Relaxed structures: PtSeTe

One point defect at a time was put into PtSeTe: Se vacancy (site 1 of 2); Te-on-Se antisite (site 2 of 2); Pt vacancy (next to 3 Se and 3 Te). The perfect cell has 36 atoms. Its lattice was held, and the atoms relaxed.

A neutral Se vacancy (site 1 of 2) in PtSeTe (C2/m), 36-atom cell, relaxed in r2SCAN+D3(BJ):
35
Lattice="-6.2152 -5.8427 0.4319 6.2152 -5.8427 -0.4319 5.8754 0 10.9276" pbc="T T T"
Te 4.373 -5.843 -0.167
Pt -0.016 -5.843 0.033
Te -1.758 -7.817 0.45
Te -1.758 -3.869 0.45
Te 0.246 -10.121 2.63
Pt 4.375 -5.843 2.572
Te 0.246 -1.564 2.63
Te -0.073 -5.843 2.745
Se 2.838 -7.837 2.924
Se 2.838 -3.849 2.924
Pt -1.716 -7.848 3.054
Pt -1.716 -3.837 3.054
Se 4.504 -9.765 5.078
Se 4.485 -5.843 5.118
Se 4.504 -1.92 5.078
Pt 2.903 -7.806 5.446
Pt 2.903 -3.879 5.446
Se 1.361 -9.798 5.814
Se 1.281 -5.843 5.754
Se 1.361 -1.888 5.814
Pt -3.244 -5.843 5.923
Se 9.275 -5.843 7.747
Pt 7.625 -7.784 7.933
Pt 7.625 -3.902 7.933
Se 3.02 -7.788 7.961
Se 3.02 -3.897 7.961
Te 5.827 -9.72 8.215
Te 5.827 -1.965 8.215
Pt 1.379 -5.843 8.291
Te 5.834 -5.843 8.255
Te 7.625 -7.809 10.601
Te 7.625 -3.876 10.601
Pt 5.872 -9.778 10.905
Te 1.458 -5.843 10.934
Pt 5.872 -1.907 10.905

A neutral Se vacancy (site 1 of 2) in PtSeTe (C2/m), 36-atom cell, relaxed in rVV10:
35
Lattice="-6.3256 -5.971 0.4694 6.3256 -5.971 -0.4694 5.927 0 11.1185" pbc="T T T"
Te 4.464 -5.971 -0.189
Pt -0.02 -5.971 0.037
Te -1.789 -7.986 0.472
Te -1.789 -3.956 0.472
Pt 4.482 -5.971 2.617
Te 0.277 -10.327 2.697
Te 0.277 -1.615 2.697
Te -0.056 -5.971 2.821
Se 2.9 -8.004 2.964
Se 2.9 -3.938 2.964
Pt -1.734 -8.018 3.132
Pt -1.734 -3.924 3.132
Se 4.573 -9.989 5.172
Se 4.561 -5.971 5.231
Se 4.573 -1.953 5.172
Pt 2.933 -7.98 5.543
Pt 2.933 -3.962 5.543
Se 1.34 -10.012 5.897
Se 1.268 -5.971 5.851
Se 1.34 -1.93 5.897
Pt -3.336 -5.971 6.042
Se 9.373 -5.971 7.852
Pt 7.688 -7.952 8.043
Pt 7.688 -3.99 8.043
Se 3.02 -7.964 8.113
Se 3.02 -3.978 8.113
Te 5.856 -9.933 8.339
Te 5.856 -2.009 8.339
Pt 1.34 -5.971 8.449
Te 5.849 -5.971 8.372
Te 7.703 -7.976 10.772
Te 7.703 -3.966 10.772
Pt 5.927 -9.987 11.098
Te 1.429 -5.971 11.147
Pt 5.927 -1.955 11.098

A neutral Te-on-Se antisite (site 2 of 2) in PtSeTe (C2/m), 36-atom cell, relaxed in r2SCAN+D3(BJ):
36
Lattice="-6.2152 -5.8427 0.4319 6.2152 -5.8427 -0.4319 5.8754 0 10.9276" pbc="T T T"
Te 4.447 -5.843 -0.051
Pt 0.004 -9.733 0.02
Pt 0.004 -1.952 0.02
Te -1.776 -7.786 0.369
Te -1.776 -3.899 0.369
Pt 4.498 -5.843 2.606
Te 0.072 -9.74 2.712
Te 0.085 -5.843 2.656
Te 0.072 -1.945 2.712
Se 2.874 -7.814 2.928
Se 2.874 -3.872 2.928
Pt -1.694 -7.781 3.035
Pt -1.694 -3.904 3.035
Se -3.336 -5.843 3.383
Se 4.514 -5.843 5.146
Se 4.6 -9.757 5.151
Se 4.6 -1.928 5.151
Pt 2.93 -7.817 5.446
Pt 2.93 -3.869 5.446
Te 1.164 -5.843 5.72
Se 1.334 -9.766 5.777
Se 1.334 -1.92 5.777
Pt -3.248 -5.843 5.905
Se 9.242 -5.843 7.564
Pt 7.592 -7.79 7.889
Pt 7.592 -3.895 7.889
Se 2.994 -7.778 7.974
Se 2.994 -3.907 7.974
Te 5.814 -5.843 8.207
Te 5.795 -9.724 8.258
Te 5.795 -1.961 8.258
Pt 1.343 -5.843 8.369
Te 7.654 -7.791 10.551
Te 7.654 -3.895 10.551
Pt 5.876 -5.843 10.895
Te 1.447 -5.843 11.044

A neutral Te-on-Se antisite (site 2 of 2) in PtSeTe (C2/m), 36-atom cell, relaxed in rVV10:
36
Lattice="-6.3256 -5.971 0.4694 6.3256 -5.971 -0.4694 5.927 0 11.1185" pbc="T T T"
Te 4.525 -5.971 -0.072
Pt 0.002 -9.948 0.019
Pt 0.002 -1.994 0.019
Te -1.809 -7.96 0.379
Te -1.809 -3.982 0.379
Pt 4.59 -5.971 2.645
Te 0.092 -5.971 2.713
Te 0.088 -9.952 2.779
Te 0.088 -1.99 2.779
Se 2.922 -7.981 2.972
Se 2.922 -3.961 2.972
Pt -1.722 -7.953 3.105
Pt -1.722 -3.989 3.105
Se -3.405 -5.971 3.456
Se 4.667 -9.973 5.245
Se 4.597 -5.971 5.246
Se 4.667 -1.969 5.245
Pt 2.964 -7.987 5.548
Pt 2.964 -3.955 5.548
Te 1.162 -5.971 5.828
Se 1.318 -9.975 5.871
Se 1.318 -1.967 5.871
Pt -3.337 -5.971 6.035
Se 9.354 -5.971 7.676
Pt 7.663 -7.961 8.004
Pt 7.663 -3.981 8.004
Se 3.006 -7.955 8.134
Se 3.006 -3.987 8.134
Te 5.844 -5.971 8.325
Te 5.831 -9.942 8.38
Te 5.831 -2 8.38
Pt 1.316 -5.971 8.531
Te 7.731 -7.96 10.725
Te 7.731 -3.982 10.725
Pt 5.921 -5.971 11.08
Te 1.414 -5.971 11.262

A neutral Pt vacancy (next to 3 Se and 3 Te) in PtSeTe (C2/m), 36-atom cell, relaxed in r2SCAN+D3(BJ):
35
Lattice="-6.2152 -5.8427 0.4319 6.2152 -5.8427 -0.4319 5.8754 0 10.9276" pbc="T T T"
Pt -0.038 -5.843 0.011
Te 4.376 -5.843 -0.05
Te -1.837 -7.76 0.413
Te -1.837 -3.926 0.413
Pt 4.483 -5.843 2.61
Te 0.051 -9.749 2.662
Te 0.076 -5.843 2.728
Te 0.051 -1.937 2.662
Se 2.849 -7.78 2.981
Se 2.849 -3.905 2.981
Pt -1.717 -7.787 3.05
Pt -1.717 -3.898 3.05
Se -3.352 -5.843 3.387
Se 4.593 -9.768 5.136
Se 4.604 -5.843 5.148
Se 4.593 -1.918 5.136
Pt 3.022 -7.81 5.485
Pt 3.022 -3.875 5.485
Se 1.35 -9.72 5.791
Se 1.35 -1.965 5.791
Pt -3.268 -5.843 5.904
Se 1.45 -5.843 5.886
Se 9.176 -5.843 7.574
Pt 7.586 -7.788 7.903
Pt 7.586 -3.897 7.903
Se 3.348 -8.05 7.97
Se 3.348 -3.635 7.97
Te 5.653 -9.647 8.235
Te 5.771 -5.843 8.232
Te 5.653 -2.038 8.235
Te 7.602 -7.801 10.569
Te 1.289 -5.843 10.631
Te 7.602 -3.885 10.569
Pt 5.78 -9.718 10.912
Pt 5.78 -1.968 10.912

A neutral Pt vacancy (next to 3 Se and 3 Te) in PtSeTe (C2/m), 36-atom cell, relaxed in rVV10:
35
Lattice="-6.3256 -5.971 0.4694 6.3256 -5.971 -0.4694 5.927 0 11.1185" pbc="T T T"
Te 4.488 -5.971 -0.069
Pt -0.022 -5.971 0.02
Te -1.845 -7.931 0.436
Te -1.845 -4.011 0.436
Te 0.085 -9.962 2.745
Pt 4.587 -5.971 2.651
Te 0.085 -1.98 2.745
Te 0.108 -5.971 2.833
Se 2.902 -7.95 3.004
Se 2.902 -3.992 3.004
Pt -1.731 -7.96 3.132
Pt -1.731 -3.982 3.132
Se -3.416 -5.971 3.453
Pt 9.279 -5.971 5.088
Se 4.638 -9.971 5.238
Se 4.638 -1.971 5.238
Se 4.654 -5.971 5.253
Pt 3.011 -7.976 5.572
Pt 3.011 -3.966 5.572
Se 1.305 -9.937 5.873
Se 1.377 -5.971 5.92
Se 1.305 -2.005 5.873
Se 9.283 -5.971 7.677
Pt 7.655 -7.957 8.016
Pt 7.655 -3.985 8.016
Se 3.315 -8.222 8.114
Se 3.315 -3.72 8.114
Te 5.706 -9.867 8.365
Te 5.804 -5.971 8.354
Te 5.706 -2.075 8.365
Te 7.696 -7.965 10.747
Te 7.696 -3.977 10.747
Te 1.292 -5.971 10.854
Pt 5.865 -9.936 11.113
Pt 5.865 -2.006 11.113
